Computed properties of Ni5RhGa2 (Cmmm)

This crystal was modelled from Rh3Ga (I4/mmm) by replacing 83.3% of the Rh by Ni in an ordered pattern.

How was it computed?
Structure relaxed by r2SCAN in a DFT program. Relaxed separately: the hybrid HSE06, PBEsol and the machine-learned potential SevenNet-l3i5.

Computing times, on virtual CPUs of a shared AMD EPYC server
Method | k-points | One run
r2SCAN | 9×9×7 | 62 s on 1 CPU
PBEsol | 9×9×7 | 46 s on 1 CPU
HSE06 | 7×7×6 | 40 s on 6 CPUs
SevenNet-l3i5 | n/a | under 1 s on 1 CPU
One run is the wall time to compute the 8-atom cell from scratch, at fixed geometry with those k-points, plus any analysis of its bands, orbitals and charges, which differs between methods.

The properties listed below are for a state with no moment on Ni. HSE06 tends to make a metal's bands too wide and its moments too large, so a GGA is often nearer to measurement. The density of states is a broadened average over interpolated bands, and can be 20% or more from the value at the Fermi level itself.

Where are the atoms?
Orthorhombic, Cmmm (No. 65), with a = 5.166 Å, b = 6.956 Å, c = 5.165 Å
Ga 2b (0, 1/2, 0), 2d (0, 0, 1/2)
Rh 2a (0, 0, 0)
Ni 2c (0, 1/2, 1/2), 8m (1/4, 1/4, 0.255)

What does the calculation predict?
Formation energy (eV/atom): r2SCAN gives −0.223, HSE06 gives −0.225, PBEsol gives −0.269, SevenNet-l3i5 gives −0.249
Volume per atom (Å³): r2SCAN gives 11.60, HSE06 gives 11.62, PBEsol gives 11.51, SevenNet-l3i5 gives 12.01
Bulk modulus (GPa): HSE06 gives 200, PBEsol gives 212, SevenNet-l3i5 gives 170
Density of states within 0.4 eV of E_F (states/eV per atom): r2SCAN gives 1.19, HSE06 gives 0.63, PBEsol gives 1.24
Shear modulus (GPa): HSE06 gives 66, PBEsol gives 71, SevenNet-l3i5 gives 43
Debye temperature from elasticity (K): HSE06 gives 389, PBEsol gives 403, SevenNet-l3i5 gives 318

It has no band gap in r2SCAN, and the states at the Fermi level are mainly Ni d. It has none in HSE06 either.

What is known of its stability?
At 0 K, r2SCAN finds no imaginary vibration at the zone centre. Its r2SCAN energy of mixing from Rh3Ga and Ni3Ga in the I4/mmm structure is +40 meV/atom.